Crystal record: KAuSe (P4/nmm)

This crystal was modelled from KAgSe (P4/nmm) by replacing Ag by Li, then replacing Li by Au.

How was it computed?
The geometry is from r2SCAN (VASP, 520 eV cutoff) under symmetry constraints. Single-point runs followed with the hybrid HSE06 (VASP). Values from PBEsol (GPAW) and the machine-learned potential MACE-MPA-0 follow a separate relaxation.

Computing times, on virtual CPUs of a shared Intel Xeon server
Method | k-points | One run
r2SCAN (VASP) | 5×5×3 | not given
r2SCAN (GPAW) | 5×5×3 | 92 s on 2 CPUs
PBEsol (GPAW) | 5×5×3 | 44 s on 2 CPUs
MS2 (GPAW) | 5×5×3 | 1.9 min on 2 CPUs
HLE17 (VASP) | 5×5×3 | not given
CAM-B3LYP (VASP) | 3×3×2 | not given
HSE06 (VASP) | 4×4×2 | not given
MACE-MPA-0 | n/a | under 1 s on 1 CPU
One run is the wall time to compute the 6-atom cell from scratch, at fixed geometry with those k-points, plus any analysis of its bands, orbitals and charges, which differs between methods. Semilocal runs correct the energies, forces and stresses of HSE06 (VASP) for a coarse k-mesh, and a single run's time leaves them out.

A machine-learned potential finds that this structure, once disturbed, distorts and gains at least 171 meV per atom. The HSE06 k-mesh is coarse, which can put its gap about 0.1 eV off.

Where are the atoms?
The crystal is tetragonal (P4/nmm). Its primitive cell in extended XYZ format, in Å:
6
Lattice="4.4851 0 0 0 4.4851 0 0 0 7.7195" pbc="T T T"
K 2.243 0 2.567
K 0 2.243 5.152
Se 2.243 0 6.035
Se 0 2.243 1.685
Au 0 0 0
Au 2.243 2.243 0

What is known of its stability?
At 0 K, PBEsol finds it unstable, with imaginary vibration at the zone centre (down to 64i cm⁻¹).

What does the calculation predict?
Band gap (eV): r2SCAN gives 0.00, HSE06 gives 0.47, PBEsol gives 0.00
Formation energy (eV/atom): r2SCAN gives −0.574, PBEsol gives −0.475, MACE-MPA-0 gives −0.512
Volume per atom (Å³): r2SCAN gives 25.88, PBEsol gives 25.08, MACE-MPA-0 gives 27.18
Harmonic-mean electron mass (m_e): HSE06 gives 0.132
Harmonic-mean hole mass (m_e): HSE06 gives 0.33
Highest TO phonon at Γ (cm⁻¹): PBEsol gives 148, MACE-MPA-0 gives 132

It has no band gap in r2SCAN. CAM-B3LYP typically makes a semiconductor's gap 2.5 eV too wide. The hybrid CAM-B3LYP in the program VASP disagrees on the band gap, giving 3.03 eV.